Relaxed structures: In4AsSb3

In In4AsSb3, every As atom was replaced by N or P. Each began in the structure of In4AsSb3, and the atoms and the lattice relaxed within its symmetry.

In4AsSb3 (P-4m2), relaxed in LDA (CP2K):
{"group": "P-4m2", "cell": {"a": 4.5, "c": 12.705}, "sites": [["As", "1d", 0, 0, 0.5], ["In", "2g", 0, 0.5, 0.1292], ["In", "2g", 0, 0.5, 0.6129], ["Sb", "1a", 0, 0, 0], ["Sb", "2f", 0.5, 0.5, 0.2581]]}

In4PSb3 (P-4m2), relaxed in LDA (CP2K):
{"group": "P-4m2", "cell": {"a": 4.461, "c": 12.607}, "sites": [["In", "2g", 0, 0.5, 0.1314], ["In", "2g", 0, 0.5, 0.6068], ["P", "1d", 0, 0, 0.5], ["Sb", "1a", 0, 0, 0], ["Sb", "2f", 0.5, 0.5, 0.2622]]}

In4PSb3 (P-4m2), held on the lattice of In4AsSb3, relaxed in LDA (CP2K):
{"group": "P-4m2", "cell": {"a": 4.507, "c": 12.678}, "sites": [["In", "2g", 0, 0.5, 0.1314], ["In", "2g", 0, 0.5, 0.607], ["P", "1d", 0, 0, 0.5], ["Sb", "1a", 0, 0, 0], ["Sb", "2f", 0.5, 0.5, 0.2622]]}
